MgCd4ZnSe6 (Pm)

The starting structure is that of CdSe (F-43m), with 1/6 of the Cd replaced by Zn and 1/6 of the Cd replaced by Mg in one ordered arrangement.

How was it computed?
VASP relaxed the cell in LDA, with PBE PAW potentials (Mg, Zn, Se, Cd), a 450 eV cutoff, Gaussian smearing of 0.02 eV. That geometry also served for the hybrid HSE06@PBE (GPAW). A copy was also relaxed with the machine-learned potential MACE-MPA-0.

Computing times, on virtual CPUs of a shared server
Method | k-points | One run
LDA (VASP) | 4×6×3 | not given
revTPSS (VASP) | 4×6×3 | not given
HSE06@PBE (GPAW) | 2×4×2 | 4.2 min on 4 CPUs
MACE-MPA-0 | n/a | under 1 s on 1 CPU
One run is the wall time to compute the 12-atom cell from scratch, at fixed geometry with those k-points, plus any analysis of its bands, orbitals and charges, which differs between methods.

Where are the atoms?
The crystal is monoclinic, Pm (No. 6), with a = 7.253 Å, b = 4.184 Å, c = 10.276 Å, β = 90.1°. Its sites are Mg 1b (0.162, 1/2, 0.6757); Zn 1a (0.000, 0, 0.9982); Se 1a (0.316, 0, 0.0814), 1a (0.668, 0, 0.4119), 1a (0.005, 0, 0.7622), 1b (0.850, 1/2, 0.0699), 1b (0.163, 1/2, 0.4286), 1b (0.496, 1/2, 0.7477); Cd 1a (0.328, 0, 0.3348), 1a (0.673, 0, 0.6657), 1b (0.501, 1/2, 0.0008), 1b (0.838, 1/2, 0.3231).

What does the calculation predict?
Property | Method and value
Band gap (eV) | LDA gives 0.77, HSE06@PBE gives 1.84
Formation energy (eV/atom) | LDA gives −0.665, MACE-MPA-0 gives −0.745
Volume per atom (Å³) | LDA gives 25.98, MACE-MPA-0 gives 28.53
Bulk modulus (GPa) | MACE-MPA-0 gives 42
Harmonic-mean electron mass (m_e) | LDA gives 0.077

In LDA the gap is direct; the valence edge is mainly Se p; the conduction edge is mainly Se s and Cd s.

What is known of its stability?
At 0 K, MACE-MPA-0 finds no imaginary vibration in a supercell of 24 atoms.